Relaxed structures: GeSi3O8

One point defect at a time was put into GeSi3O8: O vacancy (site 3 of 3); Si vacancy (site 1 of 2). The perfect cell has 24 atoms. Its lattice was held, and the atoms relaxed.

A neutral O vacancy (site 3 of 3) in GeSi3O8 (Cmmm), 24-atom cell, relaxed in r2SCAN (VASP):
{"group": "Imm2", "cell": {"a": 5.972, "b": 10.909, "c": 6.018}, "sites": [["Ge", "4d", 0, 0.2502, 0.9994], ["O", "2a", 0, 0, 0.7016], ["O", "2b", 0, 0.5, 0.3069], ["O", "2b", 0, 0.5, 0.6941], ["O", "4d", 0, 0.2476, 0.6852], ["O", "4d", 0, 0.2518, 0.3133], ["O", "8e", 0.1972, 0.1182, 0.0082], ["O", "8e", 0.1987, 0.3819, 0.9966], ["Si", "2a", 0, 0, 0.9885], ["Si", "2b", 0, 0.5, 0.9983], ["Si", "4d", 0, 0.1171, 0.4923], ["Si", "4d", 0, 0.3764, 0.5024]]}

A neutral O vacancy (site 3 of 3) in GeSi3O8 (Cmmm), 24-atom cell, relaxed in PBEsol (GPAW):
{"group": "Imm2", "cell": {"a": 6.01, "b": 10.986, "c": 6.051}, "sites": [["Ge", "4d", 0, 0.2502, 0.9989], ["O", "2a", 0, 0, 0.7017], ["O", "2b", 0, 0.5, 0.3067], ["O", "2b", 0, 0.5, 0.6939], ["O", "4d", 0, 0.2473, 0.6848], ["O", "4d", 0, 0.2519, 0.3132], ["O", "8e", 0.1972, 0.1183, 0.0093], ["O", "8e", 0.1987, 0.382, 0.9959], ["Si", "2a", 0, 0, 0.9906], ["Si", "2b", 0, 0.5, 0.9984], ["Si", "4d", 0, 0.1171, 0.4918], ["Si", "4d", 0, 0.3764, 0.5023]]}

A neutral Si vacancy (site 1 of 2) in GeSi3O8 (Cmmm), 24-atom cell, spin-polarized, relaxed in PBEsol (GPAW):
23
Lattice="6.0097 0 0 0 -6.0514 0 -3.0049 3.0257 -5.493" pbc="T T T"
Ge 3.005 -3.026 -5.467
O 3.005 -1.121 -5.49
Ge 0 0 -5.481
O 3.005 1.121 -5.49
O -1.192 0 -4.051
O 1.192 0 -4.051
Si 3.005 0 -4.109
O -1.84 -3.026 -4.031
O 1.84 -3.026 -4.031
O 3.005 -1.169 -2.76
O 3.005 1.169 -2.76
Si 3.005 -3.026 -2.749
Si 0 0 -2.747
O 0 -4.289 -2.618
O 0 -1.763 -2.618
O 1.798 -3.026 -1.458
O 4.211 -3.026 -1.458
Si 0 -3.026 -1.444
O 1.201 0 -1.425
Si 3.005 0 -1.366
O 4.809 0 -1.425
O 3.005 -4.868 -0.143
O 3.005 -1.184 -0.143
